Computed properties of Nb4CNS2 (P-3m1)

The starting structure is that of Nb2SC (P6_3/mmc), with 1/2 of the C replaced by N in one ordered arrangement.

The geometry is from PBE (Quantum ESPRESSO, 40 Ry cutoff) under symmetry constraints. Values from the machine-learned potential MACE-MPA-0 follow a separate relaxation.

Computing times, on virtual CPUs of a shared server
Method | k-points | One run
PBE (Quantum ESPRESSO) | 13×13×3 | 73 s on 4 CPUs
MACE-MPA-0 | n/a | under 1 s on 1 CPU
One run is the wall time to compute the 8-atom cell from scratch, at fixed geometry with those k-points, plus any analysis of its bands, orbitals and charges, which differs between methods.

The density of states is a broadened average over interpolated bands, and can be 20% or more from the value at the Fermi level itself. The formation energy's elemental references include diamond-cubic C and the S8 molecule.

Property | PBE | MACE-MPA-0
Formation energy (eV/atom) | −0.887 | −0.908
Volume per atom (Å³) | 13.73 | 13.55
Bulk modulus (GPa) | 192 | 167
Density of states at E_F (states/eV per atom) | 0.55 | n/a
Shear modulus (GPa) | 70 | 83
Highest phonon at Γ (cm⁻¹) | 636 | 444

It has no band gap in PBE, and the states at the Fermi level are mainly Nb d.

At 0 K, PBE finds no imaginary vibration at the zone centre, though MACE-MPA-0 finds it unstable, with imaginary vibration in a supercell of 32 atoms (down to 52i cm⁻¹).

data_Nb4CNS2
_symmetry_space_group_name_H-M 'P-3m1'
_symmetry_Int_Tables_number 164
_cell_length_a 3.321
_cell_length_b 3.321
_cell_length_c 11.498
_cell_angle_alpha 90
_cell_angle_beta 90
_cell_angle_gamma 120
loop_
_atom_site_label
_atom_site_fract_x
_atom_site_fract_y
_atom_site_fract_z
C1 0 0 0.5
N1 0 0 0
S1 0.6667 0.3333 0.2472
Nb1 0.3333 0.6667 0.0912
Nb2 0.3333 0.6667 0.4044